Relaxed structures: NbVSi

Films of NbVSi with (001) faces were cut to different thicknesses. Each has the bulk's composition, and bare surfaces. Indices refer to the conventional cell of the ordered crystal (Pnma). The in-plane lattice was held at the bulk's, and all atoms relaxed.

NbVSi (Pnma), relaxed in r2SCAN:
{"group": "Pnma", "cell": {"a": 6.534, "b": 3.397, "c": 7.917}, "sites": [["Nb", "4c", 0.0468, 0.25, 0.8314], ["Si", "4c", 0.2475, 0.75, 0.638], ["V", "4c", 0.1291, 0.25, 0.4396]]}

NbVSi (Pnma), relaxed in PBEsol:
{"group": "Pnma", "cell": {"a": 6.514, "b": 3.368, "c": 7.874}, "sites": [["Nb", "4c", 0.0461, 0.25, 0.8317], ["Si", "4c", 0.2473, 0.75, 0.6382], ["V", "4c", 0.1286, 0.25, 0.4392]]}

The (001) surface of NbVSi (Pnma), 3.9 Å film, relaxed in r2SCAN:
6
Lattice="6.5338 0 0 0 3.3974 0 0 0 15.6504" pbc="T T F"
Si 4.911 2.548 6.595
Nb 0.339 0.849 6.707
V 2.399 2.548 7.439
V 4.135 0.849 8.211
Nb 6.194 2.548 8.943
Si 1.623 0.849 9.055

The (001) surface of NbVSi (Pnma), 3.9 Å film, relaxed in PBEsol:
6
Lattice="6.5144 0 0 0 3.368 0 0 0 15.6504" pbc="T T F"
Si 4.887 2.526 6.582
Nb 0.348 0.842 6.734
V 2.391 2.526 7.435
V 4.123 0.842 8.215
Nb 6.167 2.526 8.916
Si 1.627 0.842 9.069

The (001) surface of NbVSi (Pnma), 7.9 Å film, relaxed in r2SCAN:
12
Lattice="6.5338 0 0 0 3.3974 0 0 0 19.5874" pbc="T T F"
Nb 0.329 0.849 6.713
Si 4.944 2.548 6.667
V 2.367 2.548 7.365
V 4.073 0.849 8.22
Si 1.652 0.849 8.963
Nb 6.237 2.548 9.151
Nb 2.97 2.548 10.437
Si 4.919 0.849 10.624
V 0.806 0.849 11.368
V 5.633 2.548 12.222
Nb 3.595 0.849 12.874
Si 1.677 2.548 12.92

The (001) surface of NbVSi (Pnma), 7.9 Å film, relaxed in PBEsol:
12
Lattice="6.5144 0 0 0 3.368 0 0 0 19.5874" pbc="T T F"
Nb 0.339 0.842 6.739
Si 4.929 2.526 6.664
V 2.363 2.526 7.376
V 4.049 0.842 8.228
Si 1.646 0.842 8.976
Nb 6.217 2.526 9.146
Nb 2.96 2.526 10.441
Si 4.903 0.842 10.612
V 0.792 0.842 11.36
V 5.621 2.526 12.212
Nb 3.596 0.842 12.848
Si 1.671 2.526 12.924

The (001) surface of NbVSi (Pnma), 11.8 Å film, relaxed in r2SCAN:
18
Lattice="6.5338 0 0 0 3.3974 0 0 0 23.5243" pbc="T T F"
Nb 0.348 0.849 6.702
Si 4.963 2.548 6.652
V 2.405 2.548 7.353
V 4.108 0.849 8.216
Si 1.678 0.849 8.932
Nb 6.252 2.548 9.135
Nb 2.97 2.548 10.428
Si 4.921 0.849 10.646
V 0.846 0.849 11.295
V 5.688 2.548 12.229
Si 1.613 2.548 12.879
Nb 3.564 0.849 13.096
Nb 0.282 0.849 14.39
Si 4.856 2.548 14.592
V 2.426 2.548 15.308
V 4.129 0.849 16.172
Nb 6.186 2.548 16.822
Si 1.571 0.849 16.873

The (001) surface of NbVSi (Pnma), 11.8 Å film, relaxed in PBEsol:
18
Lattice="6.5144 0 0 0 3.368 0 0 0 23.5243" pbc="T T F"
Nb 0.367 0.842 6.736
Si 4.957 2.526 6.658
V 2.408 2.526 7.377
V 4.096 0.842 8.235
Si 1.678 0.842 8.956
Nb 6.235 2.526 9.145
Nb 2.969 2.526 10.444
Si 4.91 0.842 10.649
V 0.838 0.842 11.296
V 5.677 2.526 12.228
Si 1.605 2.526 12.876
Nb 3.545 0.842 13.08
Nb 0.279 0.842 14.379
Si 4.836 2.526 14.568
V 2.419 2.526 15.29
V 4.106 0.842 16.148
Nb 6.147 2.526 16.789
Si 1.557 0.842 16.867

The (001) surface of NbVSi (Pnma), 15.7 Å film, relaxed in r2SCAN:
24
Lattice="6.5338 0 0 0 3.3974 0 0 0 27.4613" pbc="T T F"
Si 4.948 2.548 6.645
Nb 0.334 0.849 6.691
V 2.388 2.548 7.339
V 4.092 0.849 8.208
Si 1.664 0.849 8.92
Nb 6.238 2.548 9.126
Nb 2.961 2.548 10.418
Si 4.909 0.849 10.637
V 0.829 0.849 11.28
V 5.675 2.548 12.227
Si 1.604 2.548 12.846
Nb 3.559 0.849 13.088
Nb 0.292 0.849 14.373
Si 4.871 2.548 14.616
V 2.408 2.548 15.235
V 4.096 0.849 16.181
Si 1.642 0.849 16.825
Nb 6.228 2.548 17.043
Nb 2.971 2.548 18.335
Si 4.931 0.849 18.542
V 0.826 0.849 19.253
V 5.655 2.548 20.123
Nb 3.601 0.849 20.77
Si 1.682 2.548 20.816

The (001) surface of NbVSi (Pnma), 15.7 Å film, relaxed in PBEsol:
24
Lattice="6.5144 0 0 0 3.368 0 0 0 27.4613" pbc="T T F"
Nb 0.35 0.842 6.734
Si 4.94 2.526 6.665
V 2.389 2.526 7.374
V 4.076 0.842 8.238
Si 1.66 0.842 8.954
Nb 6.217 2.526 9.148
Nb 2.954 2.526 10.443
Si 4.893 0.842 10.65
V 0.818 0.842 11.293
V 5.657 2.526 12.237
Si 1.593 2.526 12.854
Nb 3.54 0.842 13.086
Nb 0.283 0.842 14.376
Si 4.85 2.526 14.608
V 2.4 2.526 15.224
V 4.075 0.842 16.168
Si 1.636 0.842 16.812
Nb 6.212 2.526 17.018
Nb 2.96 2.526 18.313
Si 4.917 0.842 18.508
V 0.819 0.842 19.223
V 5.646 2.526 20.087
Nb 3.607 0.842 20.728
Si 1.683 2.526 20.797
